Crystal record: IrNiGe (P63/mmc)

IrNiGe was built from PtNiGe (P63/mmc; itself made from Ni2Si by substitution) by replacing Pt by Ir.

Method
VASP relaxed the cell in PBEsol, with PBE PAW potentials (Ni, Ge_d, Ir), a 500 eV cutoff, Gaussian smearing of 0.1 eV. A copy was also relaxed with the machine-learned potential SevenNet-l3i5.

Computing times, on virtual CPUs of a shared server
Method | k-points | One run
PBEsol (VASP) | 11×11×7 | not given
rSCAN (GPAW) | 11×11×7 | 7 min on 2 CPUs
SevenNet-l3i5 | n/a | 1.8 s on 1 CPU
One run is the wall time to compute the 6-atom cell from scratch, at fixed geometry with those k-points, plus any analysis of its bands, orbitals and charges, which differs between methods.

A machine-learned potential finds that this structure, once disturbed, distorts and gains at least 45 meV per atom. The density of states is a broadened average over interpolated bands, and can be 20% or more from the value at the Fermi level itself. The properties listed below are for a state with no moment on Ni.

Properties
Property | PBEsol | SevenNet-l3i5
Formation energy (eV/atom) | −0.219 | −0.211
Volume per atom (Å³) | 12.75 | 13.11
Bulk modulus (GPa) | n/a | 235
Density of states at E_F (states/eV per atom) | 0.51 | n/a

It has no band gap in PBEsol, and the states at the Fermi level are mainly Ir d and Ni d.

Stability
At 0 K, SevenNet-l3i5 finds it unstable, with imaginary vibration at the zone centre (down to 50i cm⁻¹).

Structure
The crystal is hexagonal (P63/mmc). Its primitive cell in fractional coordinates:
a, b, c = 4.029, 4.029, 5.441 Å; α, β, γ = 90°, 90°, 120°
Ni 0.3333 0.6667 0.25
Ni 0.6667 0.3333 0.75
Ge 0.6667 0.3333 0.25
Ge 0.3333 0.6667 0.75
Ir 0 0 0.5
Ir 0 0 0